Relaxed structures: LaFe2Ge2

Films of LaFe2Ge2 with (100) faces were cut to different thicknesses. Each has the bulk's composition, and bare surfaces. Indices refer to the conventional cell of the ordered crystal (I4/mmm). The in-plane lattice was held at the bulk's, and all atoms relaxed.

LaFe2Ge2 (I4/mmm), relaxed in PBEsol (GPAW):
{"group": "I4/mmm", "cell": {"a": 4.09, "c": 10.029}, "sites": [["Fe", "4d", 0, 0.5, 0.25], ["Ge", "4e", 0, 0, 0.361], ["La", "2a", 0, 0, 0]]}

The (100) surface of LaFe2Ge2 (I4/mmm), 8.2 Å film, relaxed in PBEsol (GPAW) (doubtful):
20
Lattice="10.0288 0 0 0 4.0893 0 0 0 19.121" pbc="T T F"
Ge 1.685 2.045 6.177
Ge 8.343 2.045 6.177
La 5.014 2.045 6.614
Fe 2.527 0 6.947
Fe 7.501 0 6.947
La 0 0 8.061
Fe 2.616 2.045 8.382
Fe 7.413 2.045 8.382
Ge 3.762 0 8.875
Ge 6.266 0 8.875
Ge 1.252 2.045 10.246
Ge 8.777 2.045 10.246
Fe 2.399 0 10.739
Fe 7.63 0 10.739
La 5.014 2.045 11.06
Fe 2.487 2.045 12.174
Fe 7.542 2.045 12.174
La 0 0 12.507
Ge 3.329 0 12.944
Ge 6.7 0 12.944

The (100) surface of LaFe2Ge2 (I4/mmm), 10.2 Å film, relaxed in PBEsol (GPAW) (doubtful):
25
Lattice="10.0288 0 0 0 4.0893 0 0 0 21.1613" pbc="T T F"
Ge 1.449 2.045 6.323
Ge 8.58 2.045 6.323
La 5.014 2.045 6.551
Fe 2.432 0 6.847
Fe 7.597 0 6.847
La 0 0 8.383
Fe 2.542 2.045 8.475
Fe 7.487 2.045 8.475
Ge 3.729 0 8.679
Ge 6.3 0 8.679
Fe 2.452 0 10.581
Fe 7.577 0 10.581
Ge 1.375 2.045 10.581
La 5.014 2.045 10.581
Ge 8.654 2.045 10.581
Ge 3.729 0 12.482
Ge 6.3 0 12.482
Fe 2.542 2.045 12.686
Fe 7.487 2.045 12.686
La 0 0 12.778
Fe 2.432 0 14.315
Fe 7.597 0 14.315
La 5.014 2.045 14.61
Ge 1.449 2.045 14.838
Ge 8.58 2.045 14.838
